Crystal record: Cu2MnGeS4 (I-42m)

This crystal was modelled from Cu2ZnGeS4 (I-42m) by replacing Zn by Mn.

How was it computed?
Structure relaxed by HSE06 in the program VASP. Relaxed separately: r2SCAN (VASP).

Computing times, on virtual CPUs of a shared Intel Xeon server
Method | k-points | One run
HSE06 (VASP) | 3×3×3 | 9.2 min on 16 CPUs
r2SCAN (VASP) | 10×10×10 | 11 min on 16 CPUs
SCAN (VASP) | 10×10×10 | 13 min on 12 CPUs
HSE03 (VASP) | 3×3×3 | 6.6 min on 16 CPUs
One run is the wall time to compute the 8-atom cell from scratch, at fixed geometry with those k-points, plus any analysis of its bands, orbitals and charges, which differs between methods. Semilocal runs correct the energies, forces and stresses of HSE06 (VASP) and HSE03 (VASP) for a coarse k-mesh, and a single run's time leaves them out.

The formation energy's elemental references include antiferromagnetic fcc Mn and the S8 molecule. The HSE06 k-mesh is coarse, which can put its gap about 0.05 eV off. Bulk Cu2MnGeS4 was computed with parallel spins. At its relaxed geometry under PBEsol, one antiparallel start ends within 15 meV per magnetic atom, so the true order is left open.

Where are the atoms?
The crystal is tetragonal (I-42m). Its primitive cell in POSCAR format:
Cu2MnGeS4
1.0
-2.7154 2.7154 5.2613
2.7154 -2.7154 5.2613
2.7154 2.7154 -5.2613
S Cu Mn Ge
4 2 1 1
Direct
0.1403 0.6059 0
0.3941 0.3941 0.5344
0.6059 0.1403 0
0.8597 0.8597 0.4656
0.25 0.75 0.5
0.75 0.25 0.5
0 0 0
0.5 0.5 0

What is known of its stability?
At 0 K, the machine-learned potential PET-OMat-S finds no imaginary vibration in a supercell of 64 atoms.

What does the calculation predict?
Property | Method and value
Band gap (eV) | HSE06 gives 1.85, r2SCAN gives 0.63
Formation energy (eV/atom) | HSE06 gives −0.633, r2SCAN gives −0.612
Spin moment per atom (μB) | HSE06 gives 0.62, r2SCAN gives 0.62
Volume per atom (Å³) | HSE06 gives 19.40, r2SCAN gives 18.98

In HSE06 the valence edge is mainly Cu d and S p; the conduction edge is mainly Ge s, S s, Mn d and S p. SOGGA11 in the program VASP disagrees on the formation energy, giving −0.296 eV/atom. PBEsol in the program GPAW disagrees on the band gap, giving 0.00 eV.

What has been measured?
A sample of this composition has been made, with a cell that fits Pmn21 (Quintero et al., 2014).